Relaxed structures: YSi2

In YSi2, one Y atom in 10 was replaced by V, Mo or Pb. All runs used one cell of 30 atoms, in which the atoms and the lattice relaxed.

YSi2 (I41/amd), relaxed in PBEsol:
{"group": "I4_1/amd", "origin": 2, "cell": {"a": 3.898, "c": 14.778}, "sites": [["Si", "8e", 0, 0.25, 0.7937], ["Y", "4b", 0, 0.25, 0.375]]}

V substituting for Y in YSi2 (I41/amd), 1 in 10, spin-polarized, relaxed in PBEsol:
30
Lattice="-3.8398 -7.7369 0 7.6861 -3.8717 0 1.9231 -5.8043 7.4224" pbc="T T T"
Y -1.92 -5.805 0.102
Y 5.755 -5.82 0.14
Y 1.931 -1.924 0.14
Si 3.813 -7.758 1.136
Si 0.032 -7.723 1.136
Si 3.811 -11.568 1.294
Si 0.034 -3.913 1.294
Si 3.843 -3.872 1.261
Si 0.096 -9.611 2.511
Si 3.75 -5.871 2.511
Si 3.709 -9.607 2.554
Si 0.137 -5.875 2.554
Si 7.686 -5.808 2.554
V 1.923 -7.741 2.803
Y 5.766 -11.575 3.685
Y 5.766 -7.778 3.685
Y 1.877 -11.615 3.788
Y 1.969 -3.866 3.788
Si 3.846 -13.545 4.921
Si 7.745 -9.834 4.942
Si 0.094 -9.471 4.901
Si 3.787 -9.519 4.942
Si 3.752 -6.011 4.901
Si 1.873 -13.542 6.181
Si 5.819 -13.548 6.181
Si 5.766 -9.677 6.234
Si 1.922 -9.608 6.327
Si 1.924 -5.874 6.327
Y 3.833 -15.484 7.342
Y 3.859 -11.606 7.342

V substituting for Y in YSi2 (I41/amd), 1 in 10, spin-polarized, relaxed in HSE06 (doubtful):
30
Lattice="-3.9069 -7.7685 0 7.8103 -3.8825 0 1.9517 -5.8255 7.4719" pbc="T T T"
Y -1.955 -5.828 0.056
Y 5.853 -5.831 0.108
Y 1.955 -1.94 0.108
Si -0.028 -7.756 1.144
Si 3.929 -7.783 1.144
Si 3.879 -11.61 1.272
Si 0.022 -3.929 1.272
Si 3.904 -3.885 1.269
Si 7.809 -5.826 2.55
Si 0.04 -9.661 2.554
Si 3.828 -9.654 2.581
Si 0.073 -5.885 2.581
Si 3.861 -5.878 2.554
V 1.951 -7.769 2.751
Y 5.836 -11.626 3.748
Y 5.876 -7.795 3.748
Y 1.918 -11.647 3.806
Y 1.983 -3.892 3.806
Si 3.902 -13.595 4.943
Si 7.836 -9.831 5.006
Si 0.046 -9.572 4.986
Si 3.875 -9.59 5.006
Si 3.855 -5.966 4.986
Si 1.932 -13.593 6.222
Si 5.872 -13.597 6.222
Si 5.856 -9.711 6.288
Si 1.954 -9.65 6.327
Si 1.947 -5.889 6.327
Y 3.886 -15.539 7.417
Y 3.918 -11.651 7.417

Pb substituting for Y in YSi2 (I41/amd), 1 in 10, relaxed in PBEsol:
{"group": "I-4", "cell": {"a": 8.828, "c": 14.598}, "sites": [["Pb", "2c", 0, 0.5, 0.25], ["Si", "4e", 0, 0, 0.0812], ["Si", "4f", 0, 0.5, 0.6681], ["Si", "8g", 0.0977, 0.8035, 0.3317], ["Si", "8g", 0.099, 0.298, 0.5829], ["Si", "8g", 0.1017, 0.2976, 0.4204], ["Si", "8g", 0.1037, 0.8034, 0.1665], ["Y", "2b", 0, 0, 0.5], ["Y", "8g", 0.0978, 0.3015, 0.0021], ["Y", "8g", 0.1012, 0.798, 0.7518]]}

Pb substituting for Y in YSi2 (I41/amd), 1 in 10, relaxed in HSE06:
{"group": "I-4", "cell": {"a": 8.815, "c": 14.933}, "sites": [["Pb", "2c", 0, 0.5, 0.25], ["Si", "4e", 0, 0, 0.0807], ["Si", "4f", 0, 0.5, 0.6683], ["Si", "8g", 0.0982, 0.803, 0.3321], ["Si", "8g", 0.0986, 0.2982, 0.5821], ["Si", "8g", 0.1015, 0.2978, 0.4209], ["Si", "8g", 0.1032, 0.8033, 0.1667], ["Y", "2b", 0, 0, 0.5], ["Y", "8g", 0.0977, 0.3011, 0.0023], ["Y", "8g", 0.101, 0.7986, 0.7521]]}
